Relaxed structures: KAg3ZrSe4

In KAg3ZrSe4, one Se atom in 16 was replaced by S or Br. All runs used one cell of 36 atoms, in which the atoms and the lattice relaxed.

KAg3ZrSe4 (P-43m), relaxed in r2SCAN+D3(BJ)-ATM:
{"group": "P-43m", "cell": {"a": 6.446}, "sites": [["Ag", "3c", 0, 0.5, 0.5], ["K", "1a", 0, 0, 0], ["Se", "4e", 0.2734, 0.2734, 0.7266], ["Zr", "1b", 0.5, 0.5, 0.5]]}

S substituting for Se in KAg3ZrSe4 (P-43m), 1 in 16, relaxed in r2SCAN:
{"group": "R3m", "cell": {"a": 18.04, "c": 11.516}, "sites": [["Ag", "9b", 0.0827, 0.1653, 0.6713], ["Ag", "9b", 0.1638, 0.0819, 0.3336], ["Ag", "18c", 0.0846, 0.416, 0.6669], ["K", "3a", 0, 0, 0.9721], ["K", "9b", 0.0009, 0.5004, 0.9862], ["S", "3a", 0, 0, 0.7132], ["Se", "9b", 0.0767, 0.1533, 0.4325], ["Se", "9b", 0.167, 0.3339, 0.0544], ["Se", "9b", 0.179, 0.0895, 0.0963], ["Se", "18c", 0.0134, 0.2564, 0.7636], ["Zr", "3a", 0, 0, 0.5045], ["Zr", "9b", 0.167, 0.334, 0.8349]]}

S substituting for Se in KAg3ZrSe4 (P-43m), 1 in 16, relaxed in PBEsol:
{"group": "R3m", "cell": {"a": 17.734, "c": 11.356}, "sites": [["Ag", "9b", 0.0825, 0.165, 0.6715], ["Ag", "9b", 0.164, 0.082, 0.3341], ["Ag", "18c", 0.0846, 0.416, 0.6671], ["K", "3a", 0, 0, 0.9706], ["K", "9b", 0.0009, 0.5004, 0.9848], ["S", "3a", 0, 0, 0.7148], ["Se", "9b", 0.0775, 0.155, 0.4322], ["Se", "9b", 0.1669, 0.3338, 0.0559], ["Se", "9b", 0.1772, 0.0886, 0.0962], ["Se", "18c", 0.0117, 0.2555, 0.7632], ["Zr", "3a", 0, 0, 0.5043], ["Zr", "9b", 0.167, 0.334, 0.8348]]}

S substituting for Se in KAg3ZrSe4 (P-43m), 1 in 16, relaxed in r2SCAN+D3(BJ)-ATM:
{"group": "R3m", "cell": {"a": 17.757, "c": 11.602}, "sites": [["Ag", "9b", 0.0832, 0.1664, 0.6716], ["Ag", "9b", 0.1621, 0.081, 0.333], ["Ag", "18c", 0.0852, 0.4153, 0.6666], ["K", "3a", 0, 0, 0.9663], ["K", "9b", 0.0011, 0.5006, 0.9793], ["S", "3a", 0, 0, 0.7126], ["Se", "9b", 0.0779, 0.1558, 0.4352], ["Se", "9b", 0.1671, 0.3342, 0.0532], ["Se", "9b", 0.1764, 0.0882, 0.0985], ["Se", "18c", 0.0109, 0.2551, 0.7659], ["Zr", "3a", 0, 0, 0.5059], ["Zr", "9b", 0.167, 0.3341, 0.8359]]}

Br substituting for Se in KAg3ZrSe4 (P-43m), 1 in 16, relaxed in r2SCAN:
{"group": "R3m", "cell": {"a": 18.66, "c": 11.058}, "sites": [["Ag", "9b", 0.0968, 0.1936, 0.6437], ["Ag", "9b", 0.1683, 0.0841, 0.3336], ["Ag", "18c", 0.0031, 0.2496, 0.004], ["Br", "3a", 0, 0, 0.7265], ["K", "3a", 0, 0, 0.0131], ["K", "9b", 0.1683, 0.3366, 0.3491], ["Se", "9b", 0.0742, 0.1484, 0.4179], ["Se", "9b", 0.1675, 0.3349, 0.0652], ["Se", "9b", 0.1838, 0.0919, 0.0896], ["Se", "18c", 0.0199, 0.2627, 0.7575], ["Zr", "3a", 0, 0, 0.488], ["Zr", "9b", 0.1677, 0.3355, 0.8355]]}

Br substituting for Se in KAg3ZrSe4 (P-43m), 1 in 16, relaxed in PBEsol:
{"group": "R3m", "cell": {"a": 18.328, "c": 10.926}, "sites": [["Ag", "9b", 0.0956, 0.1913, 0.6467], ["Ag", "9b", 0.168, 0.084, 0.3339], ["Ag", "18c", 0.0025, 0.2491, 0.003], ["Br", "3a", 0, 0, 0.7279], ["K", "3a", 0, 0, 0.01], ["K", "9b", 0.1682, 0.3364, 0.3467], ["Se", "9b", 0.075, 0.1499, 0.4186], ["Se", "9b", 0.1673, 0.3346, 0.0663], ["Se", "9b", 0.1819, 0.0909, 0.09], ["Se", "18c", 0.0182, 0.262, 0.757], ["Zr", "3a", 0, 0, 0.4896], ["Zr", "9b", 0.1677, 0.3354, 0.8354]]}

Br substituting for Se in KAg3ZrSe4 (P-43m), 1 in 16, relaxed in r2SCAN+D3(BJ)-ATM:
{"group": "R3m", "cell": {"a": 18.485, "c": 11.04}, "sites": [["Ag", "9b", 0.096, 0.1919, 0.6447], ["Ag", "9b", 0.1681, 0.084, 0.3333], ["Ag", "18c", 0.0027, 0.2497, 0.0043], ["Br", "3a", 0, 0, 0.7268], ["K", "3a", 0, 0, 0.0094], ["K", "9b", 0.1682, 0.3364, 0.3461], ["Se", "9b", 0.0748, 0.1495, 0.4178], ["Se", "9b", 0.1675, 0.335, 0.0656], ["Se", "9b", 0.1829, 0.0914, 0.0901], ["Se", "18c", 0.0185, 0.2615, 0.7583], ["Zr", "3a", 0, 0, 0.4878], ["Zr", "9b", 0.1676, 0.3351, 0.8358]]}
